Hexagonal Ni3GeSi from first principles

The starting structure is that of Co3Ge2 (P-6m2), with Co replaced by Ni and half of the Ge replaced by Si in one ordered arrangement.

Our DFT code relaxed the cell in r2SCAN, with our DFT code's soft PAW datasets, plane waves to 500 eV, Gaussian smearing of 0.1 eV. That geometry also served for the hybrid HSE06 (our DFT code). A copy was also relaxed with PBEsol (our DFT code) and the machine-learned potential SevenNet-0.

Computing times, on virtual CPUs of a shared AMD EPYC server
Method | k-points | One run
r2SCAN (our DFT code) | 12×12×8 | 57 s on 1 CPU
r2SCAN (VASP) | 12×12×8 | not given
PBEsol (our DFT code) | 12×12×8 | 39 s on 1 CPU
mBEEF (VASP) | 12×12×8 | not given
r2SCAN+rVV10 (our DFT code) | 12×12×8 | 34 s on 1 CPU
HSE06 (our DFT code) | 11×11×8 | 83 s on 8 CPUs
SevenNet-0 | n/a | under 1 s on 1 CPU
One run is the wall time to compute the 5-atom cell from scratch, at fixed geometry with those k-points, plus any analysis of its bands, orbitals and charges, which differs between methods.

The properties listed below are for a state with no moment on Ni. HSE06 tends to make a metal's bands too wide and its moments too large, so a GGA is often nearer to measurement. The density of states is a broadened average over interpolated bands, and can be 20% or more from the value at the Fermi level itself.

{"space_group": "P-6m2 (No. 187)", "abc_angstrom": [3.792, 3.792, 4.898], "angles": [90, 90, 120], "sites": [["Si", "1d", 0.3333, 0.6667, 0.5], ["Ni", "2i", 0.6667, 0.3333, 0.2481], ["Ni", "1b", 0, 0, 0.5], ["Ge", "1a", 0, 0, 0]]}

Property | r2SCAN | HSE06 | PBEsol | SevenNet-0
Formation energy (eV/atom) | −0.356 | n/a | −0.452 | −0.413
Volume per atom (Å³) | 12.20 | n/a | 12.12 | 12.51
Bulk modulus (GPa) | n/a | n/a | 190 | 172
Density of states at E_F (states/eV per atom) | 0.43 | 0.31 | 0.44 | n/a
Shear modulus (GPa) | n/a | n/a | 72 | 37
Debye temperature from elasticity (K) | n/a | n/a | 447 | 327
Highest phonon at Γ (cm⁻¹) | n/a | n/a | 446 | 393

It has no band gap in r2SCAN, and the states at the Fermi level are mainly Ni d. It has none in HSE06 either.

At 0 K, PBEsol finds no imaginary vibration at the zone centre.